Relaxed structures: ZrVO4

One point defect at a time was put into ZrVO4: O vacancy (3-fold site); H interstitial; Cu interstitial. The perfect cell has 24 atoms. Its lattice was held, and the atoms relaxed.

ZrVO4 (P2/c), spin-polarized, relaxed in r2SCAN:
{"group": "P2/c", "cell": {"a": 4.859, "b": 5.153, "c": 5.02, "beta": 97.06}, "sites": [["O", "4g", 0.2379, 0.0812, 0.0965], ["O", "4g", 0.2548, 0.4343, 0.4834], ["V", "2f", 0.5, 0.3035, 0.25], ["Zr", "2e", 0, 0.2393, 0.75]]}

ZrVO4 (P2/c), spin-polarized, relaxed in PBEsol:
{"group": "P2/c", "cell": {"a": 4.834, "b": 5.135, "c": 4.995, "beta": 97.98}, "sites": [["O", "4g", 0.2382, 0.0801, 0.1001], ["O", "4g", 0.2574, 0.4349, 0.4893], ["V", "2f", 0.5, 0.3083, 0.25], ["Zr", "2e", 0, 0.238, 0.75]]}

A neutral O vacancy (3-fold site) in ZrVO4 (P2/c), 24-atom cell, spin-polarized, relaxed in r2SCAN:
23
Lattice="4.2327 0 4.9897 -4.8592 5.1528 -0.0088 -4.8592 -5.1528 -0.0088" pbc="T T T"
O -6.063 2.255 0.038
O -3.577 3.06 0.034
O -6.128 -2.92 0.081
O -3.7 0.37 0.379
V -2.607 1.588 1.247
V -2.555 -3.505 1.288
Zr -0.27 -1.302 1.314
Zr -5.015 -1.244 1.27
O -6.241 0.353 1.947
O -1.482 0.374 2.036
O -3.953 2.247 2.377
O -3.968 -2.819 2.453
O -1.556 2.878 2.544
O -1.604 -2.313 2.587
O 0.872 -0.301 2.71
O -4.064 -0.323 3.066
Zr -5.444 1.241 3.625
Zr -0.496 1.222 3.677
V -2.891 3.573 3.732
V -2.956 -1.554 3.806
O -1.698 -0.451 4.491
O 3.363 -0.351 4.585
O 0.596 -2.49 4.903

A neutral O vacancy (3-fold site) in ZrVO4 (P2/c), 24-atom cell, spin-polarized, relaxed in PBEsol:
23
Lattice="4.1705 0 4.9206 -4.8334 5.1346 0.0301 -4.8334 -5.1346 0.0301" pbc="T T T"
O -6.077 -2.885 0.119
O -6.041 2.255 0.087
O -3.561 2.998 0.061
O -3.703 0.35 0.461
V -2.568 -3.445 1.274
Zr -0.246 -1.284 1.311
Zr -5.008 -1.205 1.275
V -2.597 1.598 1.26
O -6.28 0.364 1.946
O -1.427 0.366 2
O -3.941 2.254 2.425
O -3.955 -2.823 2.45
O -1.609 -2.3 2.567
O -1.574 2.87 2.553
O 0.837 -0.35 2.82
O -4.097 -0.321 3.077
Zr -5.436 1.232 3.649
Zr -0.507 1.194 3.679
V -2.877 3.536 3.735
V -2.972 -1.571 3.78
O -1.729 -0.416 4.449
O 3.247 -0.38 4.472
O 0.578 -2.447 4.85

A neutral H interstitial in ZrVO4 (P2/c), 24-atom cell, spin-polarized, relaxed in r2SCAN:
25
Lattice="4.2327 0 4.9897 -4.8592 5.1528 -0.0088 -4.8592 -5.1528 -0.0088" pbc="T T T"
O -3.641 2.949 -0.005
O -6.048 -2.878 0.136
O -6.112 2.287 0.084
O -8.624 0.469 0.498
O -3.733 0.472 0.504
Zr -5.018 -1.179 1.223
V -2.589 1.687 1.243
V -2.566 -3.556 1.274
Zr -0.177 -1.187 1.273
O -6.233 0.45 2.043
O -1.501 0.45 2.084
O -3.895 -2.894 2.464
O -3.868 2.262 2.487
O -1.495 -2.25 2.576
O -1.524 2.988 2.596
H -3.145 0.121 2.658
O 0.775 -0.383 2.993
O -3.965 -0.323 2.963
Zr -0.472 -3.856 3.776
V -2.832 -1.685 3.84
Zr -0.476 1.264 3.779
V -2.89 3.642 3.756
O 3.153 -0.354 4.537
O -1.697 -0.371 4.559
O 0.64 -2.184 4.943

A neutral H interstitial in ZrVO4 (P2/c), 24-atom cell, spin-polarized, relaxed in PBEsol:
25
Lattice="4.1705 0 4.9206 -4.8334 5.1346 0.0301 -4.8334 -5.1346 0.0301" pbc="T T T"
O -6.076 2.287 0.123
O -6.023 -2.864 0.161
O -3.75 0.465 0.54
O -8.577 0.451 0.587
V -2.553 -3.523 1.286
Zr -4.997 -1.179 1.272
Zr -0.194 -1.156 1.27
V -2.616 1.712 1.253
O -6.195 0.436 2.068
O -1.528 0.422 2.072
O -3.892 -2.866 2.503
O -3.883 2.279 2.518
O -1.542 -2.242 2.567
H -3.071 0.111 2.637
O -1.553 2.961 2.566
O 0.735 -0.358 2.984
O -3.92 -0.315 2.984
Zr -0.508 1.252 3.736
Zr -0.489 -3.857 3.765
V -2.84 -1.7 3.839
V -2.914 3.603 3.759
O -1.753 -0.389 4.515
O 3.104 -0.339 4.464
O 0.601 -2.189 4.931
O 0.564 2.954 4.936

A neutral Cu interstitial in ZrVO4 (P2/c), 24-atom cell, spin-polarized, relaxed in r2SCAN:
25
Lattice="4.2327 0 4.9897 -4.8592 5.1528 -0.0088 -4.8592 -5.1528 -0.0088" pbc="T T T"
O -6.091 -2.886 0.057
O -6.084 2.246 0.053
O -8.657 0.443 0.454
O -3.698 0.408 0.508
V -2.596 -3.556 1.216
Zr -5.018 -1.199 1.233
Zr -0.161 -1.206 1.247
V -2.554 1.628 1.213
O -6.316 0.417 1.983
O -1.371 0.461 2.035
O -3.912 -2.903 2.405
O -3.916 2.22 2.437
O -1.539 -2.254 2.521
O -1.569 2.964 2.541
O -4.187 -0.443 2.985
O 0.812 -0.402 2.953
Cu -2.839 0.86 3.556
Zr -0.595 -3.923 3.713
V -2.897 -1.669 3.727
V -2.895 3.599 3.738
Zr -0.308 1.239 3.775
O -1.656 -0.4 4.508
O 3.101 -0.385 4.543
O 0.632 -2.208 4.914
O 0.614 2.89 4.956

A neutral Cu interstitial in ZrVO4 (P2/c), 24-atom cell, spin-polarized, relaxed in PBEsol:
25
Lattice="4.1705 0 4.9206 -4.8334 5.1346 0.0301 -4.8334 -5.1346 0.0301" pbc="T T T"
O -6.053 -2.856 0.096
O -6.021 2.256 0.105
O -8.624 0.429 0.535
O -3.7 0.393 0.558
V -2.588 -3.523 1.226
Zr -0.169 -1.183 1.237
V -2.551 1.636 1.23
Zr -4.998 -1.201 1.259
O -6.284 0.404 1.99
O -1.365 0.443 2.015
O -3.914 -2.88 2.426
O -1.578 -2.239 2.513
O -3.936 2.221 2.455
O -1.59 2.944 2.513
O 0.793 -0.393 2.942
O -4.197 -0.462 3.033
Cu -2.878 0.868 3.58
Zr -0.636 -3.915 3.7
V -2.911 -1.665 3.719
Zr -0.33 1.226 3.742
V -2.906 3.551 3.731
O -1.681 -0.412 4.446
O 3.038 -0.37 4.469
O 0.606 -2.207 4.898
O 0.605 2.891 4.919
